Computed properties of ZrGe2O6 (C222)

This crystal was built from TiSi2O6 (C222; itself made from SiO2 by substitution) by replacing Ti by Zr, then replacing Si by Ge.

Method
Quantum ESPRESSO relaxed the cell in PBEsol, with GBRV 1.5 ultrasoft PBEsol pseudopotentials, cutoffs of 40 Ry for the orbitals and 320 Ry for the density, and Gaussian smearing of 0.02 eV. That geometry also served for the hybrid HSE03 (VASP) and r2SCAN (VASP). A copy was also relaxed with the machine-learned potential MACE-MPA-0.

Computing times, on virtual CPUs of a shared server
Method | k-points | One run
PBEsol (Quantum ESPRESSO) | 6×6×5 | 3.3 min on 2 CPUs
r2SCAN (VASP) | 6×6×5 | not given
HSE03 (VASP) | 3×3×3 | not given
MACE-MPA-0 | n/a | under 1 s on 1 CPU
One run is the wall time to compute the 9-atom cell from scratch, at fixed geometry with those k-points, plus any analysis of its bands, orbitals and charges, which differs between methods.

A machine-learned potential finds that this structure, once disturbed, distorts and gains at least 43 meV per atom.

Properties
Property | Method and value
Band gap (eV) | PBEsol gives 4.16, HSE03 gives 5.64, r2SCAN gives 4.77
Formation energy (eV/atom) | PBEsol gives −2.160, MACE-MPA-0 gives −2.240
Volume per atom (Å³) | PBEsol gives 19.35, MACE-MPA-0 gives 19.90
Harmonic-mean electron mass (m_e) | PBEsol gives 0.837

In PBEsol the gap is indirect; the valence edge is mainly O p.

Stability
At 0 K, MACE-MPA-0 finds it unstable, with imaginary vibration at the zone centre (down to 90i cm⁻¹).

Structure
Orthorhombic, C222 (No. 21), with a = 5.452 Å, b = 10.234 Å, c = 6.243 Å
O 8l (0.309, 0.1143, 0.684), 4g (0, 0.2020, 0)
Ge 4k (1/4, 3/4, 0.157)
Zr 2c (0, 1/2, 1/2)

Zr has 4 O at 1.94 Å; Ge has 4 O at 1.74 to 1.75 Å.